Relaxed structures: Ba2PdCuP2

Films of Ba2PdCuP2 with (11-20) faces were cut to different thicknesses. Each has the bulk's composition, and bare surfaces. The in-plane lattice was held at the bulk's, and all atoms relaxed.

Ba2PdCuP2 (P-6m2), relaxed in PBEsol (VASP):
{"group": "P-6m2", "cell": {"a": 4.149, "c": 9.268}, "sites": [["Ba", "2g", 0, 0, 0.2497], ["Cu", "1f", "2/3", "1/3", 0.5], ["P", "1d", "1/3", "2/3", 0.5], ["P", "1e", "2/3", "1/3", 0], ["Pd", "1c", "1/3", "2/3", 0]]}

The (11-20) surface of Ba2PdCuP2 (P-6m2), 4.2 Å film, relaxed in r2SCAN (VASP):
12
Lattice="9.3802 0 0 0 7.276 0 0 0 15.0754" pbc="T T F"
Ba 2.338 3.625 6.337
Ba 7.043 3.625 6.337
Pd 0 0.946 6.568
P 4.69 1.278 6.612
P 0 5.959 6.753
Cu 4.69 6.394 6.867
Cu 4.69 2.756 8.209
P 0 2.321 8.322
Pd 0 4.584 8.507
P 4.69 4.916 8.464
Ba 2.338 7.263 8.738
Ba 7.043 7.263 8.738

The (11-20) surface of Ba2PdCuP2 (P-6m2), 4.2 Å film, relaxed in PBEsol (VASP):
12
Lattice="9.2678 0 0 0 7.1855 0 0 0 15.0754" pbc="T T F"
Ba 2.302 3.569 6.362
Ba 6.966 3.569 6.362
Pd 0 0.974 6.606
P 4.634 1.255 6.593
P 0 5.902 6.687
Cu 4.634 6.288 6.854
Cu 4.634 2.695 8.222
P 0 2.309 8.389
Pd 0 4.567 8.47
P 4.634 4.848 8.482
Ba 2.302 7.162 8.714
Ba 6.966 7.162 8.714

The (11-20) surface of Ba2PdCuP2 (P-6m2), 6.2 Å film, relaxed in r2SCAN (VASP):
18
Lattice="9.3802 0 0 0 7.276 0 0 0 17.1507" pbc="T T F"
Ba 2.371 3.559 6.35
Ba 7.009 3.559 6.35
P 4.69 1.3 6.518
P 0 5.973 6.542
Pd 0 1.07 6.733
Cu 4.69 6.387 7.023
Ba 2.285 0.036 8.575
Ba 7.096 0.036 8.575
Cu 4.69 2.37 8.575
P 0 2.52 8.575
P 4.69 4.7 8.575
Pd 0 4.85 8.575
Cu 4.69 6.387 10.127
Pd 0 1.07 10.418
P 4.69 1.3 10.633
P 0 5.973 10.609
Ba 2.371 3.559 10.8
Ba 7.009 3.559 10.8

The (11-20) surface of Ba2PdCuP2 (P-6m2), 6.2 Å film, relaxed in PBEsol (VASP):
18
Lattice="9.2678 0 0 0 7.1855 0 0 0 17.1507" pbc="T T F"
Ba 2.329 3.519 6.38
Ba 6.939 3.519 6.38
P 4.634 1.287 6.527
P 0 5.9 6.534
Pd 0 1.061 6.745
Cu 4.634 6.295 7.029
Ba 2.254 0.034 8.575
Ba 7.013 0.034 8.575
Cu 4.634 2.331 8.575
P 0 2.498 8.575
P 4.634 4.624 8.575
Pd 0 4.802 8.575
Cu 4.634 6.295 10.122
Pd 0 1.061 10.405
P 4.634 1.287 10.624
P 0 5.9 10.617
Ba 2.329 3.519 10.771
Ba 6.939 3.519 10.771

The (11-20) surface of Ba2PdCuP2 (P-6m2), 8.3 Å film, relaxed in r2SCAN (VASP):
24
Lattice="9.3802 0 0 0 7.276 0 0 0 19.2261" pbc="T T F"
Ba 2.358 3.558 6.321
Ba 7.023 3.558 6.321
P 0 5.997 6.468
P 4.69 1.324 6.611
Pd 0 1.047 6.702
Cu 4.69 6.379 6.908
P 4.69 4.78 8.499
Pd 0 4.855 8.505
Ba 2.327 0.007 8.567
Ba 7.053 0.007 8.567
P 0 2.445 8.577
Cu 4.69 2.424 8.639
P 0 6.083 10.649
Cu 4.69 6.062 10.587
P 4.69 1.142 10.727
Pd 0 1.217 10.721
Ba 2.327 3.645 10.659
Ba 7.053 3.645 10.659
Cu 4.69 2.741 12.318
Pd 0 4.685 12.524
P 4.69 4.962 12.615
P 0 2.359 12.758
Ba 2.358 7.196 12.905
Ba 7.023 7.196 12.905

The (11-20) surface of Ba2PdCuP2 (P-6m2), 8.3 Å film, relaxed in PBEsol (VASP):
24
Lattice="9.2678 0 0 0 7.1855 0 0 0 19.2261" pbc="T T F"
Ba 2.316 3.516 6.366
Ba 6.952 3.516 6.366
P 0 5.921 6.483
P 4.634 1.317 6.639
Pd 0 1.044 6.722
Cu 4.634 6.288 6.924
P 4.634 4.707 8.518
Pd 0 4.804 8.526
Ba 2.296 0.006 8.575
Ba 6.972 0.006 8.575
P 0 2.422 8.588
Cu 4.634 2.381 8.667
P 0 6.015 10.638
Cu 4.634 5.974 10.559
P 4.634 1.114 10.708
Pd 0 1.211 10.7
Ba 2.296 3.599 10.651
Ba 6.972 3.599 10.651
Cu 4.634 2.695 12.302
Pd 0 4.636 12.504
P 4.634 4.909 12.587
P 0 2.328 12.743
Ba 2.316 7.109 12.86
Ba 6.952 7.109 12.86
